BaCaW2O8 (I-4m2)

This crystal was derived from BaSrMo2O8 (I-4m2) by replacing Mo by W, then replacing Sr by Ca.

Method
We optimised the atoms and lattice with plane-wave HSE06 in our DFT code, keeping the symmetry. For comparison we relaxed it with r2SCAN (our DFT code) and the machine-learned potential PET-OMAD-S.

Computing times, on virtual CPUs of a shared AMD EPYC server
Method | k-points | One run
HSE06 (our DFT code) | 5×5×5 | 49 s on 4 CPUs
r2SCAN (our DFT code) | 5×5×5 | 49 s on 1 CPU
r2SCAN+rVV10 (our DFT code) | 5×5×5 | 26 s on 1 CPU
DSH (our DFT code) | 3×3×3 | 1.8 min on 1 CPU
HSE06+BSE (VASP) | 4×4×4 | not given
PET-OMAD-S | n/a | under 1 s on 1 CPU
One run is the wall time to compute the 12-atom cell from scratch, at fixed geometry with those k-points, plus any analysis of its bands, orbitals and charges, which differs between methods. One run of DSH (our DFT code) leaves out the run for its permittivity. The time of a method with +BSE in its name includes its semilocal bands and screening, but not the run whose gap it borrows.

Spin-orbit coupling is left out of the properties listed below, though the crystal holds W.

Structure
The crystal is tetragonal (I-4m2). Its primitive cell in fractional coordinates:
a, b, c = 6.495, 6.495, 6.495 Å; α, β, γ = 106.57°, 106.57°, 115.45°
O 0.8361 0.6517 0.1844
O 0.3483 0.5327 0.1844
O 0.4673 0.6517 0.8156
O 0.3483 0.1639 0.8156
O 0.4124 0.088 0.3244
O 0.912 0.2364 0.3244
O 0.7636 0.088 0.6756
O 0.912 0.5876 0.6756
Ca 0.25 0.75 0.5
W 0.5 0.5 0
W 0.75 0.25 0.5
Ba 0 0 0

Ba has 8 O at 2.59 to 2.81 Å; Ca has 8 O at 2.54 to 2.71 Å; W has 4 O at 1.77 to 1.78 Å.

Properties
Property | Method and value
Band gap (eV) | HSE06 gives 6.13, r2SCAN gives 4.95
Formation energy (eV/atom) | HSE06 gives −2.609, r2SCAN gives −2.781
Volume per atom (Å³) | HSE06 gives 17.44, r2SCAN gives 17.29, PET-OMAD-S gives 17.16
Harmonic-mean electron mass (m_e) | r2SCAN gives 1.097
Highest TO phonon at Γ (cm⁻¹) | HSE06 gives 1002, r2SCAN gives 985, PET-OMAD-S gives 963

In HSE06 the gap is nearly direct. The hybrid DSH in our DFT code disagrees on the band gap, giving 8.26 eV. Excitons were added by the Bethe-Salpeter equation (HSE06+BSE, in VASP), on PBEsol bands moved rigidly to the gap of HSE06. In tests, such excitons' binding energies lay up to 35% above those of published calculations. The ions are held still. In a polar crystal their screening weakens the real binding, at times severalfold if it is well under 1 eV. The equation's k-mesh and limited bands can put its refractive index 5% off, or 10% near the absorption edge. HSE06's gap is often 1 to 3 eV too narrow in a wide-gap crystal, and about 1 eV in a thin film, which puts the excitons too low by as much, and an index up to 15% too high. In HSE06+BSE, the lowest direct exciton's binding energy is 2.07 eV, the lowest bright exciton's energy is 4.52 eV and the mean refractive index at 589 nm is 1.86. The binding energy counts from the smallest direct gap, and that exciton is dark or weak.

Stability
At 0 K, HSE06 finds it unstable, with imaginary vibration at the zone centre (down to 36i cm⁻¹).